Relaxed structures: AgAl3

The outermost plane of Ag on both faces of a (010) film of AgAl3 was replaced by Co, Ni or Cu. The film has 16 atoms in its cell. They relaxed, at the in-plane lattice that an earlier step gave it.

A (010) film of AgAl3, about 12 Å thick ({110} on the underlying cubic axes), relaxed in PBE:
16
Lattice="4.9966 -0.0839 0 -1.6949 4.7325 0 0 0 23.0842" pbc="T T F"
Al 1.249 -0.021 6.595
Ag 2.9 2.303 6.669
Al 3.747 -0.063 7.849
Al 0.402 2.345 7.874
Al 1.249 -0.021 9.413
Al 2.9 2.303 9.448
Ag 0.402 2.345 10.74
Al 3.747 -0.063 10.766
Al 1.249 -0.021 12.318
Ag 2.9 2.303 12.345
Al 0.402 2.345 13.636
Al 3.747 -0.063 13.671
Al 1.249 -0.021 15.235
Al 2.9 2.303 15.21
Ag 0.402 2.345 16.415
Al 3.747 -0.063 16.49

A (010) film of AgAl3, about 12 Å thick ({110} on the underlying cubic axes), with Co for the outermost Ag, relaxed in PBE:
16
Lattice="4.9966 -0.0839 0 -1.6949 4.7325 0 0 0 22.9308" pbc="T T F"
Al 1.249 -0.021 6.605
Co 2.9 2.303 7.119
Al 3.747 -0.063 7.661
Al 0.402 2.345 7.672
Al 1.249 -0.021 9.365
Al 2.9 2.303 9.385
Al 3.747 -0.063 10.687
Ag 0.402 2.345 10.698
Al 1.249 -0.021 12.244
Ag 2.9 2.303 12.233
Al 0.402 2.345 13.545
Al 3.747 -0.063 13.566
Al 1.249 -0.021 15.27
Al 2.9 2.303 15.259
Co 0.402 2.345 15.812
Al 3.747 -0.063 16.325

A (010) film of AgAl3, about 12 Å thick ({110} on the underlying cubic axes), with Ni for the outermost Ag, relaxed in PBE:
16
Lattice="4.9966 -0.0839 0 -1.6949 4.7325 0 0 0 22.9308" pbc="T T F"
Al 1.249 -0.021 6.643
Ni 2.9 2.303 7.091
Al 3.747 -0.063 7.673
Al 0.402 2.345 7.69
Al 1.249 -0.021 9.392
Al 2.9 2.303 9.399
Al 3.747 -0.063 10.684
Ag 0.402 2.345 10.673
Al 1.249 -0.021 12.246
Ag 2.9 2.303 12.258
Al 3.747 -0.063 13.539
Al 0.402 2.345 13.532
Al 2.9 2.303 15.241
Al 1.249 -0.021 15.258
Ni 0.402 2.345 15.84
Al 3.747 -0.063 16.288

A (010) film of AgAl3, about 12 Å thick ({110} on the underlying cubic axes), with Cu for the outermost Ag, relaxed in PBE:
16
Lattice="4.9966 -0.0839 0 -1.6949 4.7325 0 0 0 22.9308" pbc="T T F"
Al 1.249 -0.021 6.668
Cu 2.9 2.303 6.98
Al 3.747 -0.063 7.753
Al 0.402 2.345 7.771
Al 1.249 -0.021 9.406
Al 2.9 2.303 9.423
Al 3.747 -0.063 10.705
Ag 0.402 2.345 10.66
Al 1.249 -0.021 12.226
Ag 2.9 2.303 12.271
Al 3.747 -0.063 13.524
Al 0.402 2.345 13.508
Al 1.249 -0.021 15.178
Al 2.9 2.303 15.16
Cu 0.402 2.345 15.951
Al 3.747 -0.063 16.263
